Relaxed structures: NbNi2

Biaxial strain was applied to NbNi2 in the (001) plane. Positive strain is tensile. Indices refer to the conventional cell of the ordered crystal (Cmcm). The atoms and the rest of the lattice relaxed, so that the only stress is the imposed one.

NbNi2 (Cmcm), -0.8% biaxial strain in the (001) plane, relaxed in r2SCAN:
{"group": "Cmcm", "cell": {"a": 7.741, "b": 4.455, "c": 4.474}, "sites": [["Nb", "4c", 0, 0.2382, 0.75], ["Ni", "8g", 0.1676, 0.2757, 0.25]]}

NbNi2 (Cmcm), -0.8% biaxial strain in the (001) plane, relaxed in PBEsol:
{"group": "Cmcm", "cell": {"a": 7.716, "b": 4.433, "c": 4.449}, "sites": [["Nb", "4c", 0, 0.2373, 0.25], ["Ni", "8g", 0.1678, 0.276, 0.75]]}

NbNi2 (Cmcm), +0.8% biaxial strain in the (001) plane, relaxed in r2SCAN:
{"group": "Cmcm", "cell": {"a": 7.866, "b": 4.527, "c": 4.409}, "sites": [["Nb", "4c", 0, 0.2354, 0.75], ["Ni", "8g", 0.1679, 0.286, 0.25]]}

NbNi2 (Cmcm), +0.8% biaxial strain in the (001) plane, relaxed in PBEsol:
{"group": "Cmcm", "cell": {"a": 7.841, "b": 4.504, "c": 4.371}, "sites": [["Nb", "4c", 0, 0.2312, 0.75], ["Ni", "8g", 0.1688, 0.292, 0.25]]}

NbNi2 (Cmcm), +0.8% biaxial strain in the (001) plane, relaxed in HSE06 (doubtful):
{"group": "Cmcm", "cell": {"a": 7.821, "b": 4.496, "c": 4.437}, "sites": [["Nb", "4c", 0, 0.2462, 0.75], ["Ni", "8g", 0.1659, 0.2603, 0.25]]}

NbNi2 (Cmcm), +1.6% biaxial strain in the (001) plane, relaxed in r2SCAN:
{"group": "Cmcm", "cell": {"a": 7.928, "b": 4.563, "c": 4.371}, "sites": [["Nb", "4c", 0, 0.234, 0.75], ["Ni", "8g", 0.1684, 0.2919, 0.25]]}

NbNi2 (Cmcm), +1.6% biaxial strain in the (001) plane, relaxed in PBEsol:
{"group": "Cmcm", "cell": {"a": 7.903, "b": 4.54, "c": 4.304}, "sites": [["Nb", "4c", 0, 0.2249, 0.75], ["Ni", "8g", 0.1709, 0.306, 0.25]]}

NbNi2 (Cmcm), +1.6% biaxial strain in the (001) plane, relaxed in HSE06 (doubtful):
{"group": "Cmcm", "cell": {"a": 7.883, "b": 4.531, "c": 4.411}, "sites": [["Nb", "4c", 0, 0.2456, 0.75], ["Ni", "8g", 0.1656, 0.2629, 0.25]]}

NbNi2 (Cmcm), +1.6% biaxial strain in the (001) plane, other dimensions held, relaxed in r2SCAN:
{"group": "Cmcm", "cell": {"a": 7.928, "b": 4.563, "c": 4.442}, "sites": [["Nb", "4c", 0, 0.2371, 0.75], ["Ni", "8g", 0.1672, 0.2841, 0.25]]}

NbNi2 (Cmcm), +1.6% biaxial strain in the (001) plane, other dimensions held, relaxed in PBEsol:
{"group": "Cmcm", "cell": {"a": 7.903, "b": 4.54, "c": 4.414}, "sites": [["Nb", "4c", 0, 0.2344, 0.75], ["Ni", "8g", 0.1678, 0.2872, 0.25]]}
